Relaxed structures: Pt2AgGa

In Pt2AgGa, a fraction x of the Pt atoms was replaced by Pd. Every composition used one cell of 8 atoms with 4 of these sites, and the atoms and the lattice relaxed.

Pt2AgGa (P4/mmm), relaxed in vdW-DF3-opt2 (Quantum ESPRESSO):
{"group": "P4/mmm", "cell": {"a": 2.899, "c": 7.336}, "sites": [["Ag", "1c", 0.5, 0.5, 0], ["Ga", "1d", 0.5, 0.5, 0.5], ["Pt", "2g", 0, 0, 0.2792]]}

Pt2AgGa (P4/mmm), relaxed in HSE06 (our DFT code):
{"group": "P4/mmm", "cell": {"a": 2.896, "c": 7.365}, "sites": [["Ag", "1c", 0.5, 0.5, 0], ["Ga", "1d", 0.5, 0.5, 0.5], ["Pt", "2g", 0, 0, 0.2827]]}

PdPt3Ag2Ga2 (I4mm), relaxed in PBEsol (our DFT code):
{"group": "I4mm", "cell": {"a": 4.081, "c": 14.429}, "sites": [["Ag", "4b", 0, 0.5, 0.0007], ["Ga", "4b", 0, 0.5, 0.2494], ["Pd", "2a", 0, 0, 0.138], ["Pt", "2a", 0, 0, 0.3599], ["Pt", "2a", 0, 0, 0.6403], ["Pt", "2a", 0, 0, 0.8615]]}

PdPt3Ag2Ga2 (I4mm), relaxed in r2SCAN+SOC (our DFT code):
{"group": "I4mm", "cell": {"a": 4.1, "c": 14.579}, "sites": [["Ag", "4b", 0, 0.5, 0.0007], ["Ga", "4b", 0, 0.5, 0.2496], ["Pd", "2a", 0, 0, 0.1385], ["Pt", "2a", 0, 0, 0.3586], ["Pt", "2a", 0, 0, 0.642], ["Pt", "2a", 0, 0, 0.8604]]}

PdPtAgGa (I4/mmm), relaxed in PBEsol (our DFT code):
{"group": "I4/mmm", "cell": {"a": 4.098, "c": 14.256}, "sites": [["Ag", "4c", 0, 0.5, 0], ["Ga", "4d", 0, 0.5, 0.25], ["Pd", "4e", 0, 0, 0.1376], ["Pt", "4e", 0, 0, 0.3589]]}

PdPtAgGa (I4/mmm), relaxed in vdW-DF3-opt2 (Quantum ESPRESSO):
{"group": "I4/mmm", "cell": {"a": 4.132, "c": 14.356}, "sites": [["Ag", "4c", 0, 0.5, 0], ["Ga", "4d", 0, 0.5, 0.25], ["Pd", "4e", 0, 0, 0.1376], ["Pt", "4e", 0, 0, 0.3581]]}

PdPtAgGa (I4/mmm), relaxed in WC (GPAW):
{"group": "I4/mmm", "cell": {"a": 4.115, "c": 14.272}, "sites": [["Ag", "4c", 0, 0.5, 0], ["Ga", "4d", 0, 0.5, 0.25], ["Pd", "4e", 0, 0, 0.1375], ["Pt", "4e", 0, 0, 0.3595]]}

PdPtAgGa (I4/mmm), relaxed in r2SCAN+SOC (our DFT code):
{"group": "I4/mmm", "cell": {"a": 4.123, "c": 14.384}, "sites": [["Ag", "4c", 0, 0.5, 0], ["Ga", "4d", 0, 0.5, 0.25], ["Pd", "4e", 0, 0, 0.1379], ["Pt", "4e", 0, 0, 0.3572]]}

PdPtAgGa (I4/mmm), relaxed in HSE06 (our DFT code):
{"group": "I4/mmm", "cell": {"a": 4.143, "c": 14.347}, "sites": [["Ag", "4c", 0, 0.5, 0], ["Ga", "4d", 0, 0.5, 0.25], ["Pd", "4e", 0, 0, 0.1393], ["Pt", "4e", 0, 0, 0.3564]]}

Pd3PtAg2Ga2 (I4mm), relaxed in PBEsol (our DFT code):
{"group": "I4mm", "cell": {"a": 4.103, "c": 14.162}, "sites": [["Ag", "4b", 0, 0.5, 0.0005], ["Ga", "4b", 0, 0.5, 0.2495], ["Pd", "2a", 0, 0, 0.14], ["Pd", "2a", 0, 0, 0.3615], ["Pd", "2a", 0, 0, 0.639], ["Pt", "2a", 0, 0, 0.8594]]}

Pd3PtAg2Ga2 (I4mm), relaxed in r2SCAN+SOC (our DFT code):
{"group": "I4mm", "cell": {"a": 4.135, "c": 14.255}, "sites": [["Ag", "4b", 0, 0.5, 0.0004], ["Ga", "4b", 0, 0.5, 0.2498], ["Pd", "2a", 0, 0, 0.1411], ["Pd", "2a", 0, 0, 0.361], ["Pd", "2a", 0, 0, 0.6399], ["Pt", "2a", 0, 0, 0.8576]]}

Pd2AgGa (P4/mmm), relaxed in vdW-DF3-opt2 (Quantum ESPRESSO):
{"group": "P4/mmm", "cell": {"a": 2.939, "c": 7.054}, "sites": [["Ag", "1c", 0.5, 0.5, 0], ["Ga", "1d", 0.5, 0.5, 0.5], ["Pd", "2g", 0, 0, 0.2799]]}

Pd2AgGa (P4/mmm), relaxed in r2SCAN+SOC (our DFT code):
{"group": "P4/mmm", "cell": {"a": 2.936, "c": 7.051}, "sites": [["Ag", "1c", 0.5, 0.5, 0], ["Ga", "1d", 0.5, 0.5, 0.5], ["Pd", "2g", 0, 0, 0.2814]]}
